ScBi2AlO6 (P21/c)

The starting structure is a calculated one from the Alexandria database (agm004952048).

The DFT code relaxed the cell in PBEsol, with the DFT code's soft PAW datasets, plane waves to 420 eV, Gaussian smearing of 0.02 eV. That geometry also served for the hybrid HSE06. A copy was also relaxed with the machine-learned potential MACE-MPA-0.

Computing times, on virtual CPUs of a shared AMD EPYC server
Method | k-points | One run
PBEsol | 5×4×3 | 43 s on 1 CPU
r2SCAN | 5×4×3 | 36 s on 1 CPU
HSE06 | 3×2×2 | 59 s on 1 CPU
HISS | 3×2×2 | 80 s on 1 CPU
MACE-MPA-0 | n/a | under 1 s on 1 CPU
One run is the wall time to compute the 20-atom cell from scratch, at fixed geometry with those k-points, plus any analysis of its bands, orbitals and charges, which differs between methods.

Spin-orbit coupling is left out of the properties listed below, though the crystal holds Bi.

The crystal is monoclinic (P21/c). Its primitive cell in extended XYZ format, in Å:
20
Lattice="5.4315 0 0.0004 0 5.604 0 -5.4254 0 7.7765" pbc="T T T"
O -4.274 3.886 7.431
O 4.28 1.718 0.346
O 1.567 1.084 4.234
O -1.561 4.52 3.543
O -3.733 1.192 7.433
O 3.739 4.412 0.344
O 1.026 3.994 4.232
O -1.02 1.61 3.545
O -2.228 2.936 5.918
O 2.235 2.668 1.858
O -0.478 0.134 5.747
O 0.484 5.47 2.03
Al 2.716 2.802 0
Al 0.003 0 3.888
Sc -2.713 2.802 3.888
Sc 0 0 0
Bi -0.045 3.059 1.949
Bi 0.051 2.545 5.828
Bi 2.764 0.257 1.939
Bi -2.758 5.347 5.838

Property | Method and value
Band gap (eV) | PBEsol gives 2.59, HSE06 gives 3.69
Formation energy (eV/atom) | PBEsol gives −2.285, MACE-MPA-0 gives −2.354
Volume per atom (Å³) | PBEsol gives 11.84, MACE-MPA-0 gives 12.29
Bulk modulus (GPa) | PBEsol gives 177, MACE-MPA-0 gives 164

In PBEsol the gap is indirect; the valence edge is mainly O p.

At 0 K, PBEsol finds no imaginary vibration at the zone centre, though MACE-MPA-0 finds it unstable, with imaginary vibration in a supercell of 80 atoms (down to 52i cm⁻¹).